Li8FeZnGe3 (R3c)

The starting structure is that of Li8Zn2Ge3 (R3c), with the Zn on one of its sites replaced by Fe.

Method
VASP relaxed the atoms and the lattice in PBE, with PBE PAW potentials (Li_sv, Fe_pv, Zn, Ge_d), a 520 eV cutoff, Gaussian smearing of 0.1 eV and 4×4×4 k-points along the computed cell's own vectors. The spins are collinear and spin–orbit coupling is left out, so no moment has an orbital part. An atom's moment is the part within a sphere round it, so the atoms' moments needn't add up to the cell's. In a test, such moments on V to Ni lay typically 0.2 to 0.4 μB from measured ordered moments. In a test, a search of spin orders like the one below ended with antiparallel spins for three in four known antiferromagnets, and with parallel ones for seven in eight ferromagnets.

Computing times, on virtual CPUs of a shared Intel Xeon server
Method | k-points | Work | Runs | Total CPU time
PBE (VASP) | 4×4×4 | 1 cell of 26 atoms, relaxed | 11 | 6.9 h
A total includes any relaxation, mostly from another method's geometry, and further runs for band edges, spin states, other properties or references, whose cells and meshes can differ.

The PBE formation energy is against the pure elements, each relaxed by the same method, and has no fitted corrections. In a test on known compounds, such values lay typically 0.05 eV per atom from measured enthalpies, and over 0.18 in one case of ten. It doesn't show whether the crystal is stable against other compounds.

Structure
The crystal is trigonal, R3c (No. 161, hexagonal axes), with a = 7.465 Å, c = 24.419 Å. These and the sites are of the conventional cell, and the computed one has 26 atoms.

Element | Site | Position | Spin moment in PBE (μB)
Li | 18b | 0.3183, 0.0144, 0.2190 | 0.00
Li | 18b | 0.3284, 0.0130, 0.1093 | 0.00
Li | 6a | 0, 0, 0.4356 | 0.00
Li | 6a | 0, 0, 0.0413 | 0.01
Fe | 6a | 0, 0, 0.3262 | 2.59
Zn | 6a | 0, 0, 0.1624 | 0.02
Ge | 18b | 0.3308, 0.0131, 0.3305 | 0.00

Results
Net spin moment of the 26-atom cell: PBE gives 5.78 μB
Formation energy: PBE gives −0.278 eV/atom
Volume: PBE gives 15.11 Å³ per atom

In PBE the state given has parallel spins, and no gap or one of under 0.1 eV. Its spins started with sizes of 3 μB on Fe. The crystal was first relaxed from a start with parallel spins, and one other pattern of signs was then tried at that geometry. The first state is the one given. The other had antiparallel spins that cancel, and lay 30 meV per atom of Fe above it. An order that wasn't tried may lie lower. The relaxation kept the symmetry of the atoms and their starting spins. Any distortions of under 0.02 Å were then averaged out.